Relaxed structures: RhSn2

In RhSn2, a fraction x of the Sn atoms was replaced by Pb. Every composition used one cell of 12 atoms with 8 of these sites, and the atoms and the lattice relaxed.

RhSn2 (I4/mcm), relaxed in r2SCAN:
{"group": "I4/mcm", "cell": {"a": 6.432, "c": 5.71}, "sites": [["Rh", "4a", 0, 0, 0.25], ["Sn", "8h", 0.1623, 0.3377, 0.5]]}

RhSn2 (I4/mcm), relaxed in HSE06:
{"group": "I4/mcm", "cell": {"a": 6.406, "c": 5.668}, "sites": [["Rh", "4a", 0, 0, 0.25], ["Sn", "8h", 0.1622, 0.3378, 0.5]]}

Rh2Sn3Pb (Fmm2), relaxed in PBEsol:
{"group": "Fmm2", "cell": {"a": 5.714, "b": 9.215, "c": 9.077}, "sites": [["Pb", "4a", 0, 0, 0.3429], ["Rh", "8b", 0.25, 0.25, 0.2451], ["Sn", "4a", 0, 0, 0.6704], ["Sn", "8c", 0, 0.1628, 0.9983]]}

Rh2Sn3Pb (Fmm2), relaxed in HSE06:
{"group": "Fmm2", "cell": {"a": 5.725, "b": 9.225, "c": 9.081}, "sites": [["Pb", "4a", 0, 0, 0.343], ["Rh", "8b", 0.25, 0.25, 0.2447], ["Sn", "4a", 0, 0, 0.6712], ["Sn", "8c", 0, 0.1631, 0.9982]]}

RhSnPb (Ima2), relaxed in r2SCAN:
{"group": "Ima2", "cell": {"a": 5.823, "b": 6.583, "c": 6.552}, "sites": [["Pb", "4b", 0.25, 0.6568, 0.4084], ["Rh", "4a", 0, 0, 0.2604], ["Sn", "4b", 0.25, 0.1742, 0.5811]]}

RhSnPb (Ima2), relaxed in PBEsol:
{"group": "Ima2", "cell": {"a": 5.756, "b": 6.548, "c": 6.518}, "sites": [["Pb", "4b", 0.25, 0.657, 0.4086], ["Rh", "4a", 0, 0, 0.2593], ["Sn", "4b", 0.25, 0.1723, 0.5821]]}

RhSnPb (Ima2), relaxed in HSE06:
{"group": "Ima2", "cell": {"a": 5.772, "b": 6.556, "c": 6.525}, "sites": [["Pb", "4b", 0.25, 0.6572, 0.4085], ["Rh", "4a", 0, 0, 0.2602], ["Sn", "4b", 0.25, 0.1736, 0.5813]]}

Rh2SnPb3 (Fmm2), relaxed in r2SCAN:
{"group": "Fmm2", "cell": {"a": 5.854, "b": 9.299, "c": 9.51}, "sites": [["Pb", "4a", 0, 0, 0.341], ["Pb", "8c", 0, 0.1656, 0.9987], ["Rh", "8b", 0.25, 0.25, 0.2453], ["Sn", "4a", 0, 0, 0.6709]]}

Rh2SnPb3 (Fmm2), relaxed in PBEsol:
{"group": "Fmm2", "cell": {"a": 5.785, "b": 9.252, "c": 9.439}, "sites": [["Pb", "4a", 0, 0, 0.3412], ["Pb", "8c", 0, 0.1649, 0.9988], ["Rh", "8b", 0.25, 0.25, 0.2457], ["Sn", "4a", 0, 0, 0.6699]]}

Rh2SnPb3 (Fmm2), relaxed in HSE06:
{"group": "Fmm2", "cell": {"a": 5.795, "b": 9.279, "c": 9.462}, "sites": [["Pb", "4a", 0, 0, 0.3406], ["Pb", "8c", 0, 0.1654, 0.9989], ["Rh", "8b", 0.25, 0.25, 0.2454], ["Sn", "4a", 0, 0, 0.6708]]}

RhPb2 (I4/mcm), relaxed in r2SCAN:
{"group": "I4/mcm", "cell": {"a": 6.728, "c": 5.876}, "sites": [["Pb", "8h", 0.1654, 0.3346, 0.5], ["Rh", "4a", 0, 0, 0.25]]}

RhPb2 (I4/mcm), relaxed in HSE06:
{"group": "I4/mcm", "cell": {"a": 6.701, "c": 5.825}, "sites": [["Pb", "8h", 0.1655, 0.3345, 0.5], ["Rh", "4a", 0, 0, 0.25]]}
